Crystal record: GdPd4In (F-43m)

This crystal was built from GdNi4Au (F-43m) by replacing Au by In, then replacing Ni by Pd.

Method
Structure relaxed by PBEsol in our DFT code. Also run on that structure: the hybrid HSE06 (our DFT code) and AM05+U (VASP; U = 6 eV on Gd f).

Computing times, on virtual CPUs of a shared AMD EPYC server
Method | k-points | One run
PBEsol (our DFT code) | 9×9×9 | 48 s on 1 CPU
AM05+U (VASP) | 9×9×9 | not given
r2SCAN (VASP) | 9×9×9 | not given
HISS (our DFT code) | 7×7×7 | 56 s on 8 CPUs
HSE06 (our DFT code) | 7×7×7 | 70 s on 8 CPUs
PBEsol+DMFT (w2dynamics) | 14×14×14 | not given
One run is the wall time to compute the 6-atom cell from scratch, at fixed geometry with those k-points, plus any analysis of its bands, orbitals and charges, which differs between methods. DMFT's k-points and times are for primitive cells, which can have fewer atoms, and one run covers its bands and all the iterations of its loop.

A machine-learned potential finds that this structure, once disturbed, distorts and gains at least 8 meV per atom. PBEsol: Without U the 4f levels lie too near the Fermi level. HSE06: An open 4f shell can settle in one of several states, which need not be the lowest. AM05+U: An open 4f shell can settle in one of several states. HSE06 tends to make a metal's bands too wide and its moments too large, so a GGA is often nearer to measurement. The density of states is a broadened average over interpolated bands, and can be 20% or more from the value at the Fermi level itself. Bulk GdPd4In was computed with parallel spins. At its relaxed geometry under PBEsol, the lower of two antiparallel starts ends within 15 meV per magnetic atom, so the true order is left open.

Structure
The crystal is cubic, F-43m (No. 216), with a = 7.506 Å. Its sites are Pd 16e (0.125, 0.125, 0.625); Gd 4a (0, 0, 0); In 4c (1/4, 1/4, 1/4).

Properties
Formation energy (eV/atom): PBEsol gives −0.679
Spin moment per atom (μB): PBEsol gives 1.17, HSE06 gives 1.18, AM05+U gives 1.18
Volume per atom (Å³): PBEsol gives 17.62
Density of states within 0.4 eV of E_F (states/eV per atom): PBEsol gives 0.57, HSE06 gives 0.37, AM05+U gives 0.50

It has no band gap in PBEsol. It has none in HISS or HSE06 either. r2SCAN-L in the program VASP has no result, as it failed a test of convergence. Dynamical mean-field theory (PBEsol+DMFT in w2dynamics; U = 5.1 eV and J = 0.7 eV on Pd d; no 4f states) describes the paramagnet at 600 K. Such results depend on U and J. The paramagnet is a Fermi liquid. It has a mass enhancement of 1.0 and no large unscreened d moment.

Stability
At 0 K, the machine-learned potential SevenNet-0 finds it unstable, with imaginary vibration at the zone centre (down to 39i cm⁻¹).